Relaxed structures: BiSBr

Biaxial strain was applied to BiSBr in the (010) plane. Positive strain is tensile. The atoms and the rest of the lattice relaxed, so that the only stress is the imposed one.

BiSBr (Pnma), relaxed in r2SCAN+D4 (VASP):
{"group": "Pnma", "cell": {"a": 8.255, "b": 4.059, "c": 9.905}, "sites": [["Bi", "4c", 0.1334, 0.75, 0.1326], ["Br", "4c", 0.0126, 0.75, 0.6763], ["S", "4c", 0.1665, 0.25, 0.9503]]}

BiSBr (Pnma), -2% biaxial strain in the (010) plane, relaxed in PBE+D3(BJ) (GPAW):
{"group": "Pnma", "cell": {"a": 7.992, "b": 4.113, "c": 9.514}, "sites": [["Bi", "4c", 0.1507, 0.75, 0.1302], ["Br", "4c", 0.0029, 0.75, 0.6708], ["S", "4c", 0.1665, 0.25, 0.9425]]}

BiSBr (Pnma), -2% biaxial strain in the (010) plane, relaxed in r2SCAN+D4 (VASP):
{"group": "Pnma", "cell": {"a": 8.084, "b": 4.105, "c": 9.707}, "sites": [["Bi", "4c", 0.1417, 0.75, 0.1311], ["Br", "4c", 0.0066, 0.75, 0.6748], ["S", "4c", 0.1668, 0.25, 0.9473]]}

BiSBr (Pnma), -1% biaxial strain in the (010) plane, relaxed in PBE+D3(BJ) (GPAW):
{"group": "Pnma", "cell": {"a": 8.073, "b": 4.082, "c": 9.612}, "sites": [["Bi", "4c", 0.1464, 0.75, 0.1313], ["Br", "4c", 0.0062, 0.75, 0.6711], ["S", "4c", 0.1667, 0.25, 0.9439]]}

BiSBr (Pnma), -1% biaxial strain in the (010) plane, relaxed in r2SCAN+D4 (VASP):
{"group": "Pnma", "cell": {"a": 8.166, "b": 4.08, "c": 9.806}, "sites": [["Bi", "4c", 0.1376, 0.75, 0.1318], ["Br", "4c", 0.0097, 0.75, 0.6755], ["S", "4c", 0.1667, 0.25, 0.9488]]}

BiSBr (Pnma), +1% biaxial strain in the (010) plane, relaxed in PBE+D3(BJ) (GPAW):
{"group": "Pnma", "cell": {"a": 8.236, "b": 4.032, "c": 9.806}, "sites": [["Bi", "4c", 0.1383, 0.75, 0.1328], ["Br", "4c", 0.0123, 0.75, 0.6723], ["S", "4c", 0.1666, 0.25, 0.9467]]}

BiSBr (Pnma), +1% biaxial strain in the (010) plane, relaxed in r2SCAN+D4 (VASP):
{"group": "Pnma", "cell": {"a": 8.331, "b": 4.041, "c": 10.005}, "sites": [["Bi", "4c", 0.13, 0.75, 0.1329], ["Br", "4c", 0.0153, 0.75, 0.6775], ["S", "4c", 0.1663, 0.25, 0.9518]]}

BiSBr (Pnma), +2% biaxial strain in the (010) plane, relaxed in PBE+D3(BJ) (GPAW):
{"group": "Pnma", "cell": {"a": 8.318, "b": 4.014, "c": 9.903}, "sites": [["Bi", "4c", 0.1344, 0.75, 0.1334], ["Br", "4c", 0.0151, 0.75, 0.6734], ["S", "4c", 0.1664, 0.25, 0.9483]]}

BiSBr (Pnma), +2% biaxial strain in the (010) plane, relaxed in r2SCAN+D4 (VASP):
{"group": "Pnma", "cell": {"a": 8.413, "b": 4.027, "c": 10.104}, "sites": [["Bi", "4c", 0.126, 0.75, 0.1333], ["Br", "4c", 0.0182, 0.75, 0.6789], ["S", "4c", 0.1659, 0.25, 0.9534]]}

BiSBr (Pnma), +2% biaxial strain in the (010) plane, other dimensions held, relaxed in PBE+D3(BJ) (GPAW):
{"group": "Pnma", "cell": {"a": 8.318, "b": 4.057, "c": 9.903}, "sites": [["Bi", "4c", 0.1335, 0.75, 0.1331], ["Br", "4c", 0.0139, 0.75, 0.6747], ["S", "4c", 0.1664, 0.25, 0.9493]]}

BiSBr (Pnma), +2% biaxial strain in the (010) plane, other dimensions held, relaxed in r2SCAN+D4 (VASP):
{"group": "Pnma", "cell": {"a": 8.413, "b": 4.062, "c": 10.104}, "sites": [["Bi", "4c", 0.1254, 0.75, 0.1329], ["Br", "4c", 0.0171, 0.75, 0.6802], ["S", "4c", 0.1659, 0.25, 0.9542]]}
